Relaxed structures: W3GeSi5

Films of W3GeSi5 with (010) faces were cut to different thicknesses. Each has the bulk's composition, and bare surfaces. Indices refer to the conventional cell of the ordered crystal (Fmm2). On the tetragonal axes of the simpler crystal in which Si and Ge aren't told apart, (010) is of the type {110}. The in-plane lattice was held at the bulk's, and all atoms relaxed.

W3GeSi5 (Fmm2), relaxed in PBE (VASP):
{"group": "Fmm2", "cell": {"a": 4.597, "b": 13.789, "c": 7.934}, "sites": [["Ge", "4a", 0, 0, 0.001], ["Si", "4a", 0, 0, 0.6692], ["Si", "8c", 0, 0.1663, 0.4976], ["Si", "8c", 0, 0.1689, 0.1688], ["W", "4a", 0, 0, 0.3343], ["W", "8c", 0, 0.1678, 0.8314]]}

The (010) surface of W3GeSi5 (Fmm2), 6.9 Å film, relaxed in PBE (VASP):
9
Lattice="4.5849 -0.0003 0 -2.2807 3.9774 0 0 0 17.6582" pbc="T T F"
Si 2.356 1.291 6.421
Si 4.533 0.029 6.484
W -0.017 2.666 6.67
W 3.445 0.66 8.829
Ge 1.171 1.978 8.829
Si -1.126 3.309 8.829
W -0.017 2.666 10.988
Si 4.533 0.029 11.175
Si 2.356 1.291 11.237

The (010) surface of W3GeSi5 (Fmm2), 13.8 Å film, relaxed in PBE (VASP):
18
Lattice="4.5849 -0.0003 0 -2.2807 3.9774 0 0 0 24.5528" pbc="T T F"
Si 2.354 1.292 6.431
Si 4.529 0.032 6.502
W -0.018 2.666 6.636
Ge 1.164 1.982 8.797
Si -1.12 3.305 8.807
W 3.445 0.66 8.871
Si 4.578 0.004 11.117
Si 2.304 1.321 11.155
W -0.002 2.657 11.153
W 3.43 0.669 13.4
Si 1.145 1.993 13.436
Si -1.129 3.31 13.398
Si 2.313 1.316 15.746
W 0.012 2.649 15.682
Ge -2.269 3.971 15.755
W 3.415 0.677 17.916
Si 1.096 2.021 18.051
Si -1.078 3.281 18.122

The (010) surface of W3GeSi5 (Fmm2), 20.7 Å film, relaxed in PBE (VASP):
27
Lattice="4.5849 -0.0003 0 -2.2807 3.9774 0 0 0 31.4473" pbc="T T F"
Si 2.355 1.292 6.434
Si 4.529 0.032 6.505
W -0.017 2.666 6.642
Ge 1.165 1.981 8.798
Si -1.122 3.306 8.808
W 3.445 0.66 8.875
Si 4.578 0.004 11.113
Si 2.304 1.321 11.151
W -0.004 2.658 11.156
W 3.428 0.67 13.414
Si 1.139 1.996 13.427
Si -1.126 3.308 13.389
Si 2.311 1.317 15.724
W 0.015 2.647 15.724
Ge -2.27 3.971 15.724
W 3.428 0.67 18.034
Si 1.139 1.996 18.02
Si -1.126 3.308 18.058
Si 4.578 0.004 20.334
Si 2.304 1.321 20.296
W -0.004 2.658 20.291
W 3.445 0.66 22.572
Ge 1.165 1.981 22.649
Si -1.122 3.306 22.64
W -0.017 2.666 24.805
Si 4.529 0.032 24.943
Si 2.355 1.292 25.013
